Relaxed structures: HfWN2

Hydrostatic pressure was applied to HfWN2. The atoms and the lattice relaxed at each pressure.

HfWN2 (P-6m2), relaxed in r2SCAN:
{"group": "P-6m2", "cell": {"a": 2.941, "c": 5.788}, "sites": [["Hf", "1a", 0, 0, 0], ["N", "2i", "2/3", "1/3", 0.2769], ["W", "1d", "1/3", "2/3", 0.5]]}

HfWN2 (P-6m2), relaxed in PBEsol:
{"group": "P-6m2", "cell": {"a": 2.938, "c": 5.697}, "sites": [["Hf", "1a", 0, 0, 0], ["N", "2i", "2/3", "1/3", 0.2741], ["W", "1d", "1/3", "2/3", 0.5]]}

HfWN2 (P-6m2), at 2 GPa, relaxed in r2SCAN (doubtful):
{"group": "P-6m2", "cell": {"a": 2.936, "c": 5.773}, "sites": [["Hf", "1a", 0, 0, 0], ["N", "2i", "2/3", "1/3", 0.2765], ["W", "1d", "1/3", "2/3", 0.5]]}

HfWN2 (P-6m2), at 2 GPa, relaxed in PBEsol:
{"group": "P-6m2", "cell": {"a": 2.933, "c": 5.681}, "sites": [["Hf", "1a", 0, 0, 0], ["N", "2i", "2/3", "1/3", 0.2737], ["W", "1d", "1/3", "2/3", 0.5]]}

HfWN2 (P-6m2), at 4 GPa, relaxed in r2SCAN:
{"group": "P-6m2", "cell": {"a": 2.93, "c": 5.758}, "sites": [["Hf", "1a", 0, 0, 0], ["N", "2i", "2/3", "1/3", 0.2762], ["W", "1d", "1/3", "2/3", 0.5]]}

HfWN2 (P-6m2), at 4 GPa, relaxed in PBEsol:
{"group": "P-6m2", "cell": {"a": 2.928, "c": 5.667}, "sites": [["Hf", "1a", 0, 0, 0], ["N", "2i", "2/3", "1/3", 0.2733], ["W", "1d", "1/3", "2/3", 0.5]]}

HfWN2 (P-6m2), at 8 GPa, relaxed in r2SCAN (doubtful):
{"group": "P-6m2", "cell": {"a": 2.92, "c": 5.73}, "sites": [["Hf", "1a", 0, 0, 0], ["N", "2i", "2/3", "1/3", 0.2755], ["W", "1d", "1/3", "2/3", 0.5]]}

HfWN2 (P-6m2), at 8 GPa, relaxed in PBEsol:
{"group": "P-6m2", "cell": {"a": 2.918, "c": 5.638}, "sites": [["Hf", "1a", 0, 0, 0], ["N", "2i", "2/3", "1/3", 0.2726], ["W", "1d", "1/3", "2/3", 0.5]]}
